Co2Ir (I4/mmm)

This crystal was built from Co2Cu (I4/mmm; itself made from Co by substitution) by replacing Cu by Ir.

How was it computed?
We optimised the atoms and lattice with plane-wave PBE in VASP, keeping the symmetry. For comparison we relaxed it with the machine-learned potential MACE-MPA-0.

Computing times, on virtual CPUs of a shared server
Method | k-points | One run
PBE (VASP) | 14×14×14 | 2.6 min on 1 CPU
r2SCAN (VASP) | 14×14×14 | 6.5 min on 2 CPUs
MACE-MPA-0 | n/a | under 1 s on 1 CPU
One run is the wall time to compute the 3-atom cell from scratch, at fixed geometry with those k-points, plus any analysis of its bands, orbitals and charges, which differs between methods.

The plasma energy is the unscreened one, from the bands' slopes on the Fermi surface, which was sampled on a fine grid of its own, and not on the k-mesh. It is not the plasmon's energy, which is shifted by transitions between bands. Among metals that have been measured, Drude fits to optical data mostly come within 10% of such values for simple and noble metals. They are up to about 40% lower for transition metals and their compounds, and lower still for strongly correlated ones. The mean over directions is a root mean square. Spin-orbit coupling can matter with Ir: in tests on metals with 5d elements, it lowered the plasma energy by 5% typically and 17% at most. Bulk Co2Ir was computed with parallel spins. At its relaxed geometry under PBE, the lower of two antiparallel starts ends about 15 meV per magnetic atom lower, so the moment, gap and stability given are not the ground state's.

Where are the atoms?
The crystal is tetragonal (I4/mmm). Its primitive cell in POSCAR format:
Co2Ir
1.0
0 -2.6294 0
-2.6294 0 0
1.3147 -1.3147 -5.295
Co Ir
2 1
Direct
0.3269 0.6731 0.3463
0.6731 0.3269 0.6537
0 0 0

What does the calculation predict?
Formation energy (eV/atom): PBE gives 0.072, MACE-MPA-0 gives 0.068
Spin moment per atom (μB): PBE gives 1.09
Volume per atom (Å³): PBE gives 12.20, MACE-MPA-0 gives 12.32
Drude plasma energy (mean over directions), in eV: PBE gives 6.35

It has no band gap in PBE, and the states at the Fermi level are mainly Co d and Ir d. In Quantum ESPRESSO, PBE gives a spin moment per atom of 1.25 μB. r2SCAN in the program VASP disagrees on the spin moment per atom, giving 1.51 μB.

What is known of its stability?
At 0 K, PBE finds no imaginary vibration at the zone centre. In PBE it is unstable against its elements.